Relaxed structures: TeO3

In TeO3, one Te atom in 8 was replaced by B, Hf or Re. All runs used one cell of 32 atoms, in which the atoms and the lattice relaxed.

TeO3 (R-3c), relaxed in r2SCAN+D3(BJ)-ATM (our DFT code):
{"group": "R-3c", "cell": {"a": 4.922, "c": 13.07}, "sites": [["O", "18e", 0, 0.362, 0.25], ["Te", "6b", 0, 0, 0]]}

B substituting for Te in TeO3 (R-3c), 1 in 8, spin-polarized, relaxed in r2SCAN (our DFT code):
32
Lattice="4.9173 -2.9521 4.3214 -0.0799 5.7268 4.2957 -4.9398 -2.8728 4.3995" pbc="T T T"
Te -2.417 -1.431 2.2
Te -0.023 2.814 2.174
O 0.983 -1.628 3.211
O -1.731 -0.057 3.317
O 0.974 1.495 3.282
Te -2.536 1.395 4.361
O 1.843 2.821 5.277
O 1.631 -3.095 5.366
O 4.251 -1.571 5.421
O -0.556 -1.453 5.415
O -0.924 4.425 5.369
O -3.302 -3.024 5.474
O -3.394 0.067 5.543
O -0.989 1.358 5.459
O 0.357 -0.552 5.84
B -0.475 0.597 6.552
O 0.494 1.326 7.344
O -1.528 0.038 7.387
O 3.322 -0.278 7.527
O 3.325 2.959 7.508
O 0.926 -4.532 7.641
O -4.308 1.417 7.6
O -1.62 2.997 7.611
O -1.759 -2.922 7.686
O 0.834 -1.528 7.726
Te -2.23 -1.247 8.448
Te 0.031 2.723 8.524
Te -4.97 2.848 8.686
O 1.728 -0.045 9.73
O -0.903 1.544 9.74
O -1.05 -1.661 9.85
Te -2.477 1.387 10.811

B substituting for Te in TeO3 (R-3c), 1 in 8, spin-polarized, relaxed in PBEsol (our DFT code):
32
Lattice="4.941 -2.9673 4.3372 -0.0825 5.7529 4.3116 -4.9641 -2.8854 4.4177" pbc="T T T"
Te -2.428 -1.437 2.207
Te -0.018 2.823 2.184
O 0.975 -1.622 3.219
O -1.717 -0.062 3.336
O 0.978 1.482 3.298
Te -2.548 1.399 4.378
O 1.831 2.831 5.294
O 1.648 -3.091 5.387
O -0.575 -1.454 5.44
O -0.919 4.424 5.384
O -3.301 -3.016 5.496
O 4.25 -1.588 5.452
O -0.985 1.379 5.484
O -3.403 0.041 5.557
O 0.333 -0.563 5.875
B -0.485 0.595 6.576
O -1.562 0.065 7.401
O 0.5 1.317 7.364
O 3.325 2.955 7.542
O 3.327 -0.265 7.551
O -4.303 1.43 7.622
O -1.646 2.99 7.641
O 0.919 -4.531 7.672
O -1.74 -2.944 7.729
O 0.837 -1.532 7.756
Te -2.234 -1.249 8.479
Te 0.029 2.726 8.549
Te -4.993 2.863 8.72
O 1.715 -0.041 9.756
O -0.895 1.523 9.777
O -1.043 -1.643 9.901
Te -2.489 1.392 10.851

B substituting for Te in TeO3 (R-3c), 1 in 8, spin-polarized, relaxed in r2SCAN+D3(BJ)-ATM (our DFT code):
32
Lattice="4.8913 -2.9387 4.3186 -0.0785 5.7006 4.2918 -4.9133 -2.8606 4.3957" pbc="T T T"
Te -2.404 -1.425 2.199
Te -0.024 2.8 2.171
O 0.971 -1.609 3.212
O -1.71 -0.055 3.313
O 0.964 1.479 3.277
Te -2.522 1.389 4.357
O 1.821 2.806 5.272
O 1.63 -3.071 5.366
O 4.214 -1.564 5.415
O -0.558 -1.446 5.412
O -0.912 4.392 5.366
O -3.279 -3.001 5.47
O -3.371 0.056 5.532
O -0.974 1.36 5.453
O 0.363 -0.552 5.84
B -0.463 0.597 6.545
O 0.507 1.322 7.339
O -1.521 0.048 7.379
O 3.294 -0.266 7.519
O 3.301 2.932 7.502
O 0.914 -4.503 7.634
O -4.272 1.408 7.593
O -1.618 2.974 7.608
O -1.738 -2.912 7.679
O 0.821 -1.531 7.72
Te -2.216 -1.241 8.439
Te 0.033 2.711 8.521
Te -4.943 2.833 8.678
O 1.706 -0.046 9.723
O -0.892 1.523 9.731
O -1.039 -1.647 9.842
Te -2.464 1.377 10.803

Hf substituting for Te in TeO3 (R-3c), 1 in 8, spin-polarized, relaxed in r2SCAN (our DFT code):
{"group": "R-3", "cell": {"a": 9.987, "c": 13.299}, "sites": [["Hf", "3b", 0, 0, 0.5], ["O", "18f", 0.0042, 0.8187, 0.7487], ["O", "18f", 0.0045, 0.6852, 0.2446], ["O", "18f", 0.0196, 0.8447, 0.4107], ["O", "18f", 0.0206, 0.1675, 0.918], ["Te", "3a", 0, 0, 0], ["Te", "9d", 0, 0.5, 0.5], ["Te", "9e", 0, 0.5, 0]]}

Hf substituting for Te in TeO3 (R-3c), 1 in 8, spin-polarized, relaxed in PBEsol (our DFT code):
{"group": "R-3", "cell": {"a": 10.024, "c": 13.338}, "sites": [["Hf", "3b", 0, 0, 0.5], ["O", "18f", 0.0042, 0.6826, 0.2447], ["O", "18f", 0.0043, 0.8213, 0.7485], ["O", "18f", 0.0175, 0.1675, 0.9181], ["O", "18f", 0.0196, 0.8449, 0.4114], ["Te", "3a", 0, 0, 0], ["Te", "9d", 0, 0.5, 0.5], ["Te", "9e", 0, 0.5, 0]]}

Hf substituting for Te in TeO3 (R-3c), 1 in 8, spin-polarized, relaxed in r2SCAN+D3(BJ)-ATM (our DFT code):
{"group": "R-3", "cell": {"a": 9.926, "c": 13.296}, "sites": [["Hf", "3b", 0, 0, 0.5], ["O", "18f", 0.0042, 0.8204, 0.7486], ["O", "18f", 0.005, 0.6836, 0.2444], ["O", "18f", 0.0172, 0.8425, 0.4106], ["O", "18f", 0.0191, 0.1676, 0.9181], ["Te", "3a", 0, 0, 0], ["Te", "9d", 0, 0.5, 0.5], ["Te", "9e", 0, 0.5, 0]]}

Re substituting for Te in TeO3 (R-3c), 1 in 8, relaxed in r2SCAN (our DFT code):
{"group": "R-3", "cell": {"a": 9.92, "c": 13.112}, "sites": [["O", "18f", 0.001, 0.6827, 0.2486], ["O", "18f", 0.0011, 0.8183, 0.7491], ["O", "18f", 0.0163, 0.1668, 0.9168], ["O", "18f", 0.0194, 0.8556, 0.4174], ["Re", "3b", 0, 0, 0.5], ["Te", "3a", 0, 0, 0], ["Te", "9d", 0, 0.5, 0.5], ["Te", "9e", 0, 0.5, 0]]}

Re substituting for Te in TeO3 (R-3c), 1 in 8, relaxed in PBEsol (our DFT code):
{"group": "R-3", "cell": {"a": 9.982, "c": 13.193}, "sites": [["O", "18f", 0.0003, 0.8197, 0.7488], ["O", "18f", 0.0011, 0.6812, 0.2493], ["O", "18f", 0.0145, 0.167, 0.9166], ["O", "18f", 0.0194, 0.8566, 0.4191], ["Re", "3b", 0, 0, 0.5], ["Te", "3a", 0, 0, 0], ["Te", "9d", 0, 0.5, 0.5], ["Te", "9e", 0, 0.5, 0]]}

Re substituting for Te in TeO3 (R-3c), 1 in 8, relaxed in SG4 (VASP):
{"group": "R-3", "cell": {"a": 9.986, "c": 13.189}, "sites": [["O", "18f", 0.0008, 0.8195, 0.7488], ["O", "18f", 0.0014, 0.6816, 0.2488], ["O", "18f", 0.015, 0.1669, 0.9167], ["O", "18f", 0.0188, 0.8553, 0.4183], ["Re", "3b", 0, 0, 0.5], ["Te", "3a", 0, 0, 0], ["Te", "9d", 0, 0.5, 0.5], ["Te", "9e", 0, 0.5, 0]]}

Re substituting for Te in TeO3 (R-3c), 1 in 8, relaxed in r2SCAN+D3(BJ)-ATM (our DFT code):
{"group": "R-3", "cell": {"a": 9.869, "c": 13.107}, "sites": [["O", "18f", 0.0011, 0.6814, 0.2486], ["O", "18f", 0.0012, 0.8197, 0.749], ["O", "18f", 0.015, 0.1668, 0.9168], ["O", "18f", 0.0179, 0.854, 0.4174], ["Re", "3b", 0, 0, 0.5], ["Te", "3a", 0, 0, 0], ["Te", "9d", 0, 0.5, 0.5], ["Te", "9e", 0, 0.5, 0]]}
